Relaxed structures: VGaO2

In VGaO2, every V atom was replaced by Nb or Ta. Each began in the structure of VGaO2, and the atoms and the lattice relaxed within its symmetry.

VGaO2 (R-3m), relaxed in PBEsol (VASP):
{"group": "R-3m", "cell": {"a": 2.761, "c": 19.566}, "sites": [["Ga", "3a", 0, 0, 0], ["O", "6c", 0, 0, 0.1077], ["V", "3b", 0, 0, 0.5]]}

VGaO2 (R-3m), relaxed in SG4 (VASP):
{"group": "R-3m", "cell": {"a": 2.755, "c": 19.547}, "sites": [["Ga", "3a", 0, 0, 0], ["O", "6c", 0, 0, 0.1073], ["V", "3b", 0, 0, 0.5]]}

NbGaO2 (R-3m), unstable to distortion according to a learned potential, relaxed in PBEsol (VASP):
{"group": "R-3m", "cell": {"a": 2.883, "c": 20.706}, "sites": [["Ga", "3a", 0, 0, 0], ["Nb", "3b", 0, 0, 0.5], ["O", "6c", 0, 0, 0.104]]}

NbGaO2 (R-3m), unstable to distortion according to a learned potential, relaxed in SG4 (VASP):
{"group": "R-3m", "cell": {"a": 2.875, "c": 20.694}, "sites": [["Ga", "3a", 0, 0, 0], ["Nb", "3b", 0, 0, 0.5], ["O", "6c", 0, 0, 0.1037]]}

TaGaO2 (R-3m), unstable to distortion according to a learned potential, relaxed in PBEsol (VASP):
{"group": "R-3m", "cell": {"a": 2.891, "c": 21.145}, "sites": [["Ga", "3a", 0, 0, 0], ["O", "6c", 0, 0, 0.1056], ["Ta", "3b", 0, 0, 0.5]]}

TaGaO2 (R-3m), unstable to distortion according to a learned potential, relaxed in SG4 (VASP):
{"group": "R-3m", "cell": {"a": 2.881, "c": 21.105}, "sites": [["Ga", "3a", 0, 0, 0], ["O", "6c", 0, 0, 0.105], ["Ta", "3b", 0, 0, 0.5]]}

TaGaO2 (R-3m), held on the lattice of VGaO2, relaxed in r2SCAN (VASP):
{"group": "R-3m", "cell": {"a": 2.791, "c": 19.542}, "sites": [["Ga", "3a", 0, 0, 0], ["O", "6c", 0, 0, 0.098], ["Ta", "3b", 0, 0, 0.5]]}

TaGaO2 (R-3m), held on the lattice of VGaO2, relaxed in PBEsol (VASP):
{"group": "R-3m", "cell": {"a": 2.761, "c": 19.564}, "sites": [["Ga", "3a", 0, 0, 0], ["O", "6c", 0, 0, 0.0978], ["Ta", "3b", 0, 0, 0.5]]}

TaGaO2 (R-3m), held on the lattice of VGaO2, relaxed in SG4 (VASP):
{"group": "R-3m", "cell": {"a": 2.754, "c": 19.546}, "sites": [["Ga", "3a", 0, 0, 0], ["O", "6c", 0, 0, 0.0977], ["Ta", "3b", 0, 0, 0.5]]}
